Relaxed structures: Co3InN

In Co3InN, every Co atom was replaced by Sc, Mn or Ni. Each began in the structure of Co3InN, and the atoms and the lattice relaxed within its symmetry.

Co3InN (Pm-3m), spin-polarized, relaxed in PBEsol (GPAW):
{"group": "Pm-3m", "cell": {"a": 3.799}, "sites": [["Co", "3c", 0, 0.5, 0.5], ["In", "1a", 0, 0, 0], ["N", "1b", 0.5, 0.5, 0.5]]}

Sc3InN (Pm-3m), relaxed in PBEsol (GPAW):
{"group": "Pm-3m", "cell": {"a": 4.413}, "sites": [["In", "1a", 0, 0, 0], ["N", "1b", 0.5, 0.5, 0.5], ["Sc", "3c", 0, 0.5, 0.5]]}

Mn3InN (Pm-3m), spin-polarized, relaxed in PBEsol (GPAW):
{"group": "Pm-3m", "cell": {"a": 3.834}, "sites": [["In", "1a", 0, 0, 0], ["Mn", "3c", 0, 0.5, 0.5], ["N", "1b", 0.5, 0.5, 0.5]]}
